Relaxed structures: MgZn3O4

Biaxial strain was applied to MgZn3O4 in the (11-20) plane. Positive strain is tensile. The atoms and the rest of the lattice relaxed, so that the only stress is the imposed one.

MgZn3O4 (P3m1), -1% biaxial strain in the (11-20) plane, relaxed in PBEsol (VASP):
{"group": "Cm", "cell": {"a": 5.575, "b": 3.288, "c": 10.261, "beta": 90.0}, "sites": [["Mg", "2a", 0.0012, 0, 0.7535], ["O", "2a", 0.0023, 0, 0.0576], ["O", "2a", 0.0026, 0, 0.5608], ["O", "2a", 0.164, 0.5, 0.3084], ["O", "2a", 0.1645, 0.5, 0.8072], ["Zn", "2a", 0.001, 0, 0.2508], ["Zn", "2a", 0.1653, 0.5, 0.9996], ["Zn", "2a", 0.1656, 0.5, 0.5014]]}

MgZn3O4 (P3m1), -0.5% biaxial strain in the (11-20) plane, relaxed in PBEsol (VASP):
{"group": "Cm", "cell": {"a": 5.603, "b": 3.269, "c": 10.313, "beta": 90.0}, "sites": [["Mg", "2a", 0.0006, 0, 0.7532], ["O", "2a", 0.0011, 0, 0.058], ["O", "2a", 0.0013, 0, 0.5611], ["O", "2a", 0.1654, 0.5, 0.3088], ["O", "2a", 0.1657, 0.5, 0.8076], ["Zn", "2a", 0.0005, 0, 0.2504], ["Zn", "2a", 0.166, 0.5, 0.9992], ["Zn", "2a", 0.1662, 0.5, 0.5009]]}

MgZn3O4 (P3m1), +0.5% biaxial strain in the (11-20) plane, relaxed in PBEsol (VASP):
{"group": "Cm", "cell": {"a": 5.66, "b": 3.234, "c": 10.416, "beta": 90.0}, "sites": [["Mg", "2a", 0.0006, 0, 0.2474], ["O", "2a", 0.0011, 0, 0.9412], ["O", "2a", 0.0012, 0, 0.4383], ["O", "2a", 0.3321, 0, 0.6905], ["O", "2a", 0.3324, 0, 0.1916], ["Zn", "2a", 0.0005, 0, 0.7503], ["Zn", "2a", 0.3327, 0, 0.0014], ["Zn", "2a", 0.3328, 0, 0.4998]]}

MgZn3O4 (P3m1), +1% biaxial strain in the (11-20) plane, relaxed in PBEsol (VASP):
{"group": "Cm", "cell": {"a": 5.688, "b": 3.216, "c": 10.468, "beta": 90.0}, "sites": [["Mg", "2a", 0.0011, 0, 0.2477], ["O", "2a", 0.0021, 0, 0.9409], ["O", "2a", 0.0023, 0, 0.438], ["O", "2a", 0.331, 0, 0.6902], ["O", "2a", 0.3314, 0, 0.1913], ["Zn", "2a", 0.0011, 0, 0.7506], ["Zn", "2a", 0.332, 0, 0.0017], ["Zn", "2a", 0.3323, 0, 0.5002]]}

MgZn3O4 (P3m1), +1% biaxial strain in the (11-20) plane, other dimensions held, relaxed in PBEsol (VASP):
{"group": "Cm", "cell": {"a": 5.688, "b": 3.251, "c": 10.468, "beta": 90.0}, "sites": [["Mg", "2a", 0.0005, 0, 0.2474], ["O", "2a", 0.001, 0, 0.9412], ["O", "2a", 0.0011, 0, 0.4384], ["O", "2a", 0.3323, 0, 0.6906], ["O", "2a", 0.3324, 0, 0.1914], ["Zn", "2a", 0.0006, 0, 0.7503], ["Zn", "2a", 0.3327, 0, 0.0013], ["Zn", "2a", 0.3328, 0, 0.4999]]}
